Relaxed structures: Fe2Co6NiSi3

A uniaxial stress strained Fe2Co6NiSi3 along [100]. Positive strain is tensile. Indices refer to the conventional cell of the ordered crystal (I4/mmm). On the cubic axes of the simpler crystal in which Fe and Ni aren't told apart, [100] is of the type <110>. The atoms and the rest of the lattice relaxed, so that the only stress is the imposed one.

Fe2Co6NiSi3 (I4/mmm), -2% uniaxial strain along [100], spin-polarized, relaxed in PBEsol (VASP):
{"group": "Immm", "cell": {"a": 3.843, "b": 3.893, "c": 16.839}, "sites": [["Co", "4j", 0, 0.5, 0.0855], ["Co", "4j", 0, 0.5, 0.2498], ["Co", "4j", 0, 0.5, 0.4152], ["Fe", "4i", 0, 0, 0.1661], ["Ni", "2c", 0, 0, 0.5], ["Si", "2a", 0, 0, 0], ["Si", "4i", 0, 0, 0.3351]]}

Fe2Co6NiSi3 (I4/mmm), -1% uniaxial strain along [100], spin-polarized, relaxed in PBEsol (VASP):
{"group": "Immm", "cell": {"a": 3.882, "b": 3.908, "c": 16.635}, "sites": [["Co", "4j", 0, 0.5, 0.085], ["Co", "4j", 0, 0.5, 0.2499], ["Co", "4j", 0, 0.5, 0.4154], ["Fe", "4i", 0, 0, 0.1658], ["Ni", "2c", 0, 0, 0.5], ["Si", "2a", 0, 0, 0], ["Si", "4i", 0, 0, 0.3354]]}

Fe2Co6NiSi3 (I4/mmm), +1% uniaxial strain along [100], spin-polarized, relaxed in PBEsol (VASP):
{"group": "Immm", "cell": {"a": 3.931, "b": 3.96, "c": 16.295}, "sites": [["Co", "4j", 0, 0.5, 0.0842], ["Co", "4j", 0, 0.5, 0.2499], ["Co", "4j", 0, 0.5, 0.4162], ["Fe", "4i", 0, 0, 0.1654], ["Ni", "2c", 0, 0, 0.5], ["Si", "2a", 0, 0, 0], ["Si", "4i", 0, 0, 0.3359]]}

Fe2Co6NiSi3 (I4/mmm), +2% uniaxial strain along [100], spin-polarized, relaxed in PBEsol (VASP):
{"group": "Immm", "cell": {"a": 3.938, "b": 4.0, "c": 16.165}, "sites": [["Co", "4j", 0, 0.5, 0.084], ["Co", "4j", 0, 0.5, 0.2499], ["Co", "4j", 0, 0.5, 0.4166], ["Fe", "4i", 0, 0, 0.1652], ["Ni", "2c", 0, 0, 0.5], ["Si", "2a", 0, 0, 0], ["Si", "4i", 0, 0, 0.336]]}

Fe2Co6NiSi3 (I4/mmm), +2% uniaxial strain along [100], other dimensions held, spin-polarized, relaxed in PBEsol (VASP):
{"group": "Immm", "cell": {"a": 3.921, "b": 4.0, "c": 16.453}, "sites": [["Co", "4j", 0, 0.5, 0.0847], ["Co", "4j", 0, 0.5, 0.2498], ["Co", "4j", 0, 0.5, 0.4163], ["Fe", "4i", 0, 0, 0.1654], ["Ni", "2c", 0, 0, 0.5], ["Si", "2a", 0, 0, 0], ["Si", "4i", 0, 0, 0.3358]]}
